Relaxed structures: VIrCo

In VIrCo, every Co atom was replaced by Mn, Ni, Rh or Pd. Each began in the structure of VIrCo, and the atoms and the lattice relaxed within its symmetry.

VIrCo (P63/mmc), relaxed in mBEEF (VASP):
{"group": "P6_3/mmc", "cell": {"a": 4.019, "c": 5.158}, "sites": [["Co", "2d", "1/3", "2/3", 0.75], ["Ir", "2a", 0, 0, 0], ["V", "2c", "1/3", "2/3", 0.25]]}

VIrMn (P63/mmc), relaxed in PBEsol (our DFT code):
{"group": "P6_3/mmc", "cell": {"a": 4.057, "c": 5.199}, "sites": [["Ir", "2a", 0, 0, 0], ["Mn", "2d", "1/3", "2/3", 0.75], ["V", "2c", "1/3", "2/3", 0.25]]}

VIrMn (P63/mmc), relaxed in mBEEF (VASP):
{"group": "P6_3/mmc", "cell": {"a": 4.053, "c": 5.163}, "sites": [["Ir", "2a", 0, 0, 0], ["Mn", "2d", "1/3", "2/3", 0.75], ["V", "2c", "1/3", "2/3", 0.25]]}

VIrMn (P63/mmc), relaxed in HSE06 (our DFT code):
{"group": "P6_3/mmc", "cell": {"a": 4.05, "c": 5.221}, "sites": [["Ir", "2a", 0, 0, 0], ["Mn", "2d", "1/3", "2/3", 0.75], ["V", "2c", "1/3", "2/3", 0.25]]}

VIrNi (P63/mmc), relaxed in PBEsol (our DFT code):
{"group": "P6_3/mmc", "cell": {"a": 4.047, "c": 5.232}, "sites": [["Ir", "2a", 0, 0, 0], ["Ni", "2d", "1/3", "2/3", 0.75], ["V", "2c", "1/3", "2/3", 0.25]]}

VIrNi (P63/mmc), relaxed in mBEEF (VASP):
{"group": "P6_3/mmc", "cell": {"a": 4.043, "c": 5.189}, "sites": [["Ir", "2a", 0, 0, 0], ["Ni", "2d", "1/3", "2/3", 0.75], ["V", "2c", "1/3", "2/3", 0.25]]}

VIrNi (P63/mmc), relaxed in HSE06 (our DFT code):
{"group": "P6_3/mmc", "cell": {"a": 4.042, "c": 5.235}, "sites": [["Ir", "2a", 0, 0, 0], ["Ni", "2d", "1/3", "2/3", 0.75], ["V", "2c", "1/3", "2/3", 0.25]]}

VIrRh (P63/mmc), relaxed in PBEsol (our DFT code):
{"group": "P6_3/mmc", "cell": {"a": 4.192, "c": 5.317}, "sites": [["Ir", "2a", 0, 0, 0], ["Rh", "2d", "1/3", "2/3", 0.75], ["V", "2c", "1/3", "2/3", 0.25]]}

VIrRh (P63/mmc), relaxed in mBEEF (VASP):
{"group": "P6_3/mmc", "cell": {"a": 4.194, "c": 5.266}, "sites": [["Ir", "2a", 0, 0, 0], ["Rh", "2d", "1/3", "2/3", 0.75], ["V", "2c", "1/3", "2/3", 0.25]]}

VIrRh (P63/mmc), relaxed in HSE06 (our DFT code):
{"group": "P6_3/mmc", "cell": {"a": 4.196, "c": 5.293}, "sites": [["Ir", "2a", 0, 0, 0], ["Rh", "2d", "1/3", "2/3", 0.75], ["V", "2c", "1/3", "2/3", 0.25]]}

VIrPd (P63/mmc), relaxed in PBEsol (our DFT code):
{"group": "P6_3/mmc", "cell": {"a": 4.232, "c": 5.353}, "sites": [["Ir", "2a", 0, 0, 0], ["Pd", "2d", "1/3", "2/3", 0.75], ["V", "2c", "1/3", "2/3", 0.25]]}

VIrPd (P63/mmc), relaxed in mBEEF (VASP):
{"group": "P6_3/mmc", "cell": {"a": 4.23, "c": 5.306}, "sites": [["Ir", "2a", 0, 0, 0], ["Pd", "2d", "1/3", "2/3", 0.75], ["V", "2c", "1/3", "2/3", 0.25]]}

VIrPd (P63/mmc), relaxed in HSE06 (our DFT code):
{"group": "P6_3/mmc", "cell": {"a": 4.236, "c": 5.355}, "sites": [["Ir", "2a", 0, 0, 0], ["Pd", "2d", "1/3", "2/3", 0.75], ["V", "2c", "1/3", "2/3", 0.25]]}

VIrPd (P63/mmc), held on the lattice of VIrCo, relaxed in r2SCAN (our DFT code):
{"group": "P6_3/mmc", "cell": {"a": 4.039, "c": 5.222}, "sites": [["Ir", "2a", 0, 0, 0], ["Pd", "2d", "1/3", "2/3", 0.75], ["V", "2c", "1/3", "2/3", 0.25]]}

VIrPd (P63/mmc), held on the lattice of VIrCo, relaxed in PBEsol (our DFT code):
{"group": "P6_3/mmc", "cell": {"a": 4.025, "c": 5.2}, "sites": [["Ir", "2a", 0, 0, 0], ["Pd", "2d", "1/3", "2/3", 0.75], ["V", "2c", "1/3", "2/3", 0.25]]}

VIrPd (P63/mmc), held on the lattice of VIrCo, relaxed in mBEEF (VASP):
{"group": "P6_3/mmc", "cell": {"a": 4.019, "c": 5.158}, "sites": [["Ir", "2a", 0, 0, 0], ["Pd", "2d", "1/3", "2/3", 0.75], ["V", "2c", "1/3", "2/3", 0.25]]}

VIrPd (P63/mmc), held on the lattice of VIrCo, relaxed in HSE06 (our DFT code):
{"group": "P6_3/mmc", "cell": {"a": 4.012, "c": 5.199}, "sites": [["Ir", "2a", 0, 0, 0], ["Pd", "2d", "1/3", "2/3", 0.75], ["V", "2c", "1/3", "2/3", 0.25]]}
